Relaxed structures: CoNiB2

Hydrostatic pressure was applied to CoNiB2. The atoms and the lattice relaxed at each pressure.

CoNiB2 (Amm2), relaxed in optB88-vdW (VASP):
{"group": "Amm2", "cell": {"a": 2.985, "b": 2.944, "c": 7.252}, "sites": [["B", "2a", 0, 0, 0.7111], ["B", "2b", 0.5, 0, 0.5723], ["Co", "2a", 0, 0, 0.9994], ["Ni", "2b", 0.5, 0, 0.2889]]}

CoNiB2 (Amm2), relaxed in BEEF-vdW (VASP):
{"group": "Amm2", "cell": {"a": 2.984, "b": 2.928, "c": 7.306}, "sites": [["B", "2a", 0, 0, 0.7111], ["B", "2b", 0.5, 0, 0.5723], ["Co", "2a", 0, 0, 0.9997], ["Ni", "2b", 0.5, 0, 0.2885]]}

CoNiB2 (Amm2), relaxed in r2SCAN+rVV10 (our DFT code):
{"group": "Amm2", "cell": {"a": 2.967, "b": 2.886, "c": 7.199}, "sites": [["B", "2a", 0, 0, 0.7128], ["B", "2b", 0.5, 0, 0.5707], ["Co", "2a", 0, 0, 0], ["Ni", "2b", 0.5, 0, 0.2881]]}

CoNiB2 (Amm2), relaxed in HSE06 (our DFT code):
{"group": "Amm2", "cell": {"a": 2.964, "b": 2.868, "c": 7.197}, "sites": [["B", "2a", 0, 0, 0.7128], ["B", "2b", 0.5, 0, 0.5702], ["Co", "2a", 0, 0, 0.9992], ["Ni", "2b", 0.5, 0, 0.2894]]}

CoNiB2 (Amm2), relaxed in HSE12s (our DFT code):
{"group": "Amm2", "cell": {"a": 2.942, "b": 2.857, "c": 7.188}, "sites": [["B", "2a", 0, 0, 0.7125], ["B", "2b", 0.5, 0, 0.5701], ["Co", "2a", 0, 0, 0.9986], ["Ni", "2b", 0.5, 0, 0.2904]]}

CoNiB2 (Amm2), at 4 GPa, relaxed in r2SCAN (our DFT code):
{"group": "Amm2", "cell": {"a": 2.959, "b": 2.878, "c": 7.185}, "sites": [["B", "2a", 0, 0, 0.7128], ["B", "2b", 0.5, 0, 0.5708], ["Co", "2a", 0, 0, 0], ["Ni", "2b", 0.5, 0, 0.2881]]}

CoNiB2 (Amm2), at 4 GPa, relaxed in PBEsol (our DFT code):
{"group": "Amm2", "cell": {"a": 2.963, "b": 2.857, "c": 7.188}, "sites": [["B", "2a", 0, 0, 0.713], ["B", "2b", 0.5, 0, 0.5706], ["Co", "2a", 0, 0, 0.0001], ["Ni", "2b", 0.5, 0, 0.2879]]}

CoNiB2 (Amm2), at 4 GPa, relaxed in optB88-vdW (VASP):
{"group": "Amm2", "cell": {"a": 2.971, "b": 2.927, "c": 7.227}, "sites": [["B", "2a", 0, 0, 0.7114], ["B", "2b", 0.5, 0, 0.5721], ["Co", "2a", 0, 0, 0.9992], ["Ni", "2b", 0.5, 0, 0.2889]]}

CoNiB2 (Amm2), at 4 GPa, relaxed in BEEF-vdW (VASP):
{"group": "Amm2", "cell": {"a": 2.971, "b": 2.91, "c": 7.279}, "sites": [["B", "2a", 0, 0, 0.7114], ["B", "2b", 0.5, 0, 0.5721], ["Co", "2a", 0, 0, 0.9995], ["Ni", "2b", 0.5, 0, 0.2886]]}

CoNiB2 (Amm2), at 4 GPa, relaxed in r2SCAN+rVV10 (our DFT code):
{"group": "Amm2", "cell": {"a": 2.955, "b": 2.87, "c": 7.177}, "sites": [["B", "2a", 0, 0, 0.713], ["B", "2b", 0.5, 0, 0.5706], ["Co", "2a", 0, 0, 0.9998], ["Ni", "2b", 0.5, 0, 0.2881]]}

CoNiB2 (Amm2), at 4 GPa, relaxed in HSE06 (our DFT code):
{"group": "Amm2", "cell": {"a": 2.951, "b": 2.853, "c": 7.173}, "sites": [["B", "2a", 0, 0, 0.713], ["B", "2b", 0.5, 0, 0.5701], ["Co", "2a", 0, 0, 0.999], ["Ni", "2b", 0.5, 0, 0.2894]]}

CoNiB2 (Amm2), at 4 GPa, relaxed in HSE12s (our DFT code):
{"group": "Amm2", "cell": {"a": 2.93, "b": 2.842, "c": 7.164}, "sites": [["B", "2a", 0, 0, 0.7128], ["B", "2b", 0.5, 0, 0.57], ["Co", "2a", 0, 0, 0.9984], ["Ni", "2b", 0.5, 0, 0.2904]]}

CoNiB2 (Amm2), at 8 GPa, relaxed in r2SCAN (our DFT code):
{"group": "Amm2", "cell": {"a": 2.947, "b": 2.863, "c": 7.163}, "sites": [["B", "2a", 0, 0, 0.713], ["B", "2b", 0.5, 0, 0.5707], ["Co", "2a", 0, 0, 0.9998], ["Ni", "2b", 0.5, 0, 0.2882]]}

CoNiB2 (Amm2), at 8 GPa, relaxed in PBEsol (our DFT code):
{"group": "Amm2", "cell": {"a": 2.951, "b": 2.842, "c": 7.166}, "sites": [["B", "2a", 0, 0, 0.7132], ["B", "2b", 0.5, 0, 0.5705], ["Co", "2a", 0, 0, 0.9999], ["Ni", "2b", 0.5, 0, 0.288]]}

CoNiB2 (Amm2), at 8 GPa, relaxed in optB88-vdW (VASP):
{"group": "Amm2", "cell": {"a": 2.957, "b": 2.91, "c": 7.204}, "sites": [["B", "2a", 0, 0, 0.7117], ["B", "2b", 0.5, 0, 0.5719], ["Co", "2a", 0, 0, 0.999], ["Ni", "2b", 0.5, 0, 0.289]]}

CoNiB2 (Amm2), at 8 GPa, relaxed in BEEF-vdW (VASP):
{"group": "Amm2", "cell": {"a": 2.958, "b": 2.894, "c": 7.254}, "sites": [["B", "2a", 0, 0, 0.7116], ["B", "2b", 0.5, 0, 0.5719], ["Co", "2a", 0, 0, 0.9993], ["Ni", "2b", 0.5, 0, 0.2887]]}

CoNiB2 (Amm2), at 8 GPa, relaxed in r2SCAN+rVV10 (our DFT code):
{"group": "Amm2", "cell": {"a": 2.943, "b": 2.855, "c": 7.155}, "sites": [["B", "2a", 0, 0, 0.7132], ["B", "2b", 0.5, 0, 0.5705], ["Co", "2a", 0, 0, 0.9997], ["Ni", "2b", 0.5, 0, 0.2882]]}

CoNiB2 (Amm2), at 8 GPa, relaxed in HSE06 (our DFT code):
{"group": "Amm2", "cell": {"a": 2.94, "b": 2.839, "c": 7.151}, "sites": [["B", "2a", 0, 0, 0.7132], ["B", "2b", 0.5, 0, 0.57], ["Co", "2a", 0, 0, 0.9989], ["Ni", "2b", 0.5, 0, 0.2895]]}

CoNiB2 (Amm2), at 8 GPa, relaxed in HSE12s (our DFT code):
{"group": "Amm2", "cell": {"a": 2.919, "b": 2.828, "c": 7.141}, "sites": [["B", "2a", 0, 0, 0.7131], ["B", "2b", 0.5, 0, 0.5699], ["Co", "2a", 0, 0, 0.9983], ["Ni", "2b", 0.5, 0, 0.2904]]}

CoNiB2 (Amm2), at 12 GPa, relaxed in r2SCAN (our DFT code):
{"group": "Amm2", "cell": {"a": 2.936, "b": 2.849, "c": 7.143}, "sites": [["B", "2a", 0, 0, 0.7132], ["B", "2b", 0.5, 0, 0.5706], ["Co", "2a", 0, 0, 0.9996], ["Ni", "2b", 0.5, 0, 0.2882]]}

CoNiB2 (Amm2), at 12 GPa, relaxed in PBEsol (our DFT code):
{"group": "Amm2", "cell": {"a": 2.94, "b": 2.828, "c": 7.145}, "sites": [["B", "2a", 0, 0, 0.7134], ["B", "2b", 0.5, 0, 0.5704], ["Co", "2a", 0, 0, 0.9998], ["Ni", "2b", 0.5, 0, 0.2881]]}

CoNiB2 (Amm2), at 12 GPa, relaxed in optB88-vdW (VASP):
{"group": "Amm2", "cell": {"a": 2.945, "b": 2.895, "c": 7.181}, "sites": [["B", "2a", 0, 0, 0.7119], ["B", "2b", 0.5, 0, 0.5718], ["Co", "2a", 0, 0, 0.9989], ["Ni", "2b", 0.5, 0, 0.2891]]}

CoNiB2 (Amm2), at 12 GPa, relaxed in BEEF-vdW (VASP):
{"group": "Amm2", "cell": {"a": 2.946, "b": 2.878, "c": 7.23}, "sites": [["B", "2a", 0, 0, 0.7119], ["B", "2b", 0.5, 0, 0.5718], ["Co", "2a", 0, 0, 0.9992], ["Ni", "2b", 0.5, 0, 0.2888]]}

CoNiB2 (Amm2), at 12 GPa, relaxed in r2SCAN+rVV10 (our DFT code):
{"group": "Amm2", "cell": {"a": 2.931, "b": 2.841, "c": 7.135}, "sites": [["B", "2a", 0, 0, 0.7134], ["B", "2b", 0.5, 0, 0.5704], ["Co", "2a", 0, 0, 0.9995], ["Ni", "2b", 0.5, 0, 0.2883]]}

CoNiB2 (Amm2), at 12 GPa, relaxed in HSE06 (our DFT code):
{"group": "Amm2", "cell": {"a": 2.929, "b": 2.826, "c": 7.129}, "sites": [["B", "2a", 0, 0, 0.7134], ["B", "2b", 0.5, 0, 0.5699], ["Co", "2a", 0, 0, 0.9988], ["Ni", "2b", 0.5, 0, 0.2895]]}

CoNiB2 (Amm2), at 12 GPa, relaxed in HSE12s (our DFT code):
{"group": "Amm2", "cell": {"a": 2.909, "b": 2.815, "c": 7.119}, "sites": [["B", "2a", 0, 0, 0.7133], ["B", "2b", 0.5, 0, 0.5698], ["Co", "2a", 0, 0, 0.9982], ["Ni", "2b", 0.5, 0, 0.2904]]}
